Relaxed structures: CdMnCl4

A uniaxial stress strained a sheet of CdMnCl4 in its plane, at right angles to a shortest lattice vector. Positive strain is tensile. The atoms and the rest of the lattice relaxed, so that the only stress is the imposed one.

A sheet of CdMnCl4, spin-polarized, relaxed in PBE (SIESTA):
6
Lattice="0 3.7883 0 -6.5989 0 0 0 0 15.8751" pbc="T T F"
Cl -4.319 0 6.524
Cl -1.186 1.894 6.49
Cd 0 0 7.938
Mn -3.299 1.894 7.938
Cl -2.279 0 9.351
Cl -5.413 1.894 9.385

A sheet of CdMnCl4, -2% uniaxial strain in its plane, at right angles to a shortest lattice vector, spin-polarized, relaxed in PBEsol (GPAW):
6
Lattice="0 3.7399 0 -6.3369 0 0 0 0 15.8751" pbc="T T F"
Cl -4.147 0 6.534
Cl -1.123 1.87 6.502
Cd 0 0 7.938
Mn -3.168 1.87 7.938
Cl -2.19 0 9.341
Cl -5.214 1.87 9.374

A sheet of CdMnCl4, -2% uniaxial strain in its plane, at right angles to a shortest lattice vector, spin-polarized, relaxed in PBE (SIESTA):
6
Lattice="0 3.8157 0 -6.4672 0 0 0 0 15.8751" pbc="T T F"
Cl -4.227 0 6.512
Cl -1.156 1.908 6.477
Cd 0 0 7.938
Mn -3.234 1.908 7.938
Cl -2.24 0 9.363
Cl -5.311 1.908 9.398

A sheet of CdMnCl4, -1% uniaxial strain in its plane, at right angles to a shortest lattice vector, spin-polarized, relaxed in PBEsol (GPAW):
6
Lattice="0 3.7269 0 -6.4016 0 0 0 0 15.8751" pbc="T T F"
Cl -4.194 0 6.54
Cl -1.139 1.863 6.508
Cd 0 0 7.938
Mn -3.201 1.863 7.938
Cl -2.208 0 9.335
Cl -5.263 1.863 9.367

A sheet of CdMnCl4, -1% uniaxial strain in its plane, at right angles to a shortest lattice vector, spin-polarized, relaxed in PBE (SIESTA):
6
Lattice="0 3.8006 0 -6.5332 0 0 0 0 15.8751" pbc="T T F"
Cl -4.274 0 6.518
Cl -1.172 1.9 6.483
Cd 0 0 7.938
Mn -3.267 1.9 7.938
Cl -2.259 0 9.357
Cl -5.361 1.9 9.392

A sheet of CdMnCl4, +1% uniaxial strain in its plane, at right angles to a shortest lattice vector, spin-polarized, relaxed in PBEsol (GPAW):
6
Lattice="0 3.7031 0 -6.5309 0 0 0 0 15.8751" pbc="T T F"
Cl -1.168 1.852 6.522
Cl -4.284 0 6.553
Cd 0 0 7.938
Mn -3.265 1.852 7.938
Cl -2.247 0 9.322
Cl -5.363 1.852 9.353

A sheet of CdMnCl4, +1% uniaxial strain in its plane, at right angles to a shortest lattice vector, spin-polarized, relaxed in PBE (SIESTA):
6
Lattice="0 3.7773 0 -6.6651 0 0 0 0 15.8751" pbc="T T F"
Cl -4.365 0 6.53
Cl -1.2 1.889 6.497
Cd 0 0 7.938
Mn -3.333 1.889 7.938
Cl -2.3 0 9.345
Cl -5.465 1.889 9.378

A sheet of CdMnCl4, +2% uniaxial strain in its plane, at right angles to a shortest lattice vector, spin-polarized, relaxed in PBEsol (GPAW):
6
Lattice="0 3.6922 0 -6.5956 0 0 0 0 15.8751" pbc="T T F"
Cl -1.181 1.846 6.529
Cl -4.328 0 6.56
Cd 0 0 7.938
Mn -3.298 1.846 7.938
Cl -2.267 0 9.315
Cl -5.415 1.846 9.346

A sheet of CdMnCl4, +2% uniaxial strain in its plane, at right angles to a shortest lattice vector, spin-polarized, relaxed in PBE (SIESTA):
6
Lattice="0 3.7667 0 -6.7311 0 0 0 0 15.8751" pbc="T T F"
Cl -4.409 0 6.537
Cl -1.214 1.883 6.505
Cd 0 0 7.938
Mn -3.366 1.883 7.938
Cl -2.322 0 9.338
Cl -5.517 1.883 9.37

A sheet of CdMnCl4, +2% uniaxial strain in its plane, at right angles to a shortest lattice vector, other dimensions held, spin-polarized, relaxed in PBEsol (GPAW):
6
Lattice="0 3.7147 0 -6.5956 0 0 0 0 15.8751" pbc="T T F"
Cl -1.179 1.857 6.536
Cl -4.327 0 6.565
Cd 0 0 7.938
Mn -3.298 1.857 7.938
Cl -2.269 0 9.31
Cl -5.417 1.857 9.339

A sheet of CdMnCl4, +2% uniaxial strain in its plane, at right angles to a shortest lattice vector, other dimensions held, spin-polarized, relaxed in PBE (SIESTA):
6
Lattice="0 3.7883 0 -6.7311 0 0 0 0 15.8751" pbc="T T F"
Cl -4.408 0 6.542
Cl -1.212 1.894 6.511
Cd 0 0 7.938
Mn -3.366 1.894 7.938
Cl -2.323 0 9.333
Cl -5.519 1.894 9.364
